AuIn2Sn2 (C2/c)

The starting structure is that of AuSn4 (Aea2), with half of the Sn replaced by In in one ordered arrangement.

Method
PBE: plane-wave DFT (VASP), gave the structure
PET-OMat-S: machine-learned potential, relaxed for itself
r2SCAN: meta-GGA DFT (VASP), relaxed for itself

Computing times, on virtual CPUs of a shared server
Method | k-points | One run
PBE (VASP) | 6×6×5 | 2.8 min on 4 CPUs
r2SCAN (VASP) | 6×6×5 | 2.2 min on 12 CPUs
PET-OMat-S | n/a | under 1 s on 1 CPU
One run is the wall time to compute the 10-atom cell from scratch, at fixed geometry with those k-points, plus any analysis of its bands, orbitals and charges, which differs between methods.

The density of states is a broadened average over interpolated bands, and can be 20% or more from the value at the Fermi level itself.

Structure
{"space_group": "C2/c (No. 15)", "abc_angstrom": [6.713, 11.876, 6.534], "angles": [90, 92.22, 90], "sites": [["In", "8f", 0.1684, 0.3804, 0.418], ["Sn", "8f", 0.1628, 0.1213, 0.085], ["Au", "4e", 0, 0.7475, 0.25]]}

Properties
Property | Method and value
Formation energy (eV/atom) | PBE gives −0.102, PET-OMat-S gives −0.119
Volume per atom (Å³) | PBE gives 26.03, PET-OMat-S gives 25.90, r2SCAN gives 24.97
Density of states at E_F (states/eV per atom) | PBE gives 0.48, r2SCAN gives 0.41

It has no band gap in PBE.

Stability
At 0 K, PET-OMat-S finds almost no stiffness against one strain.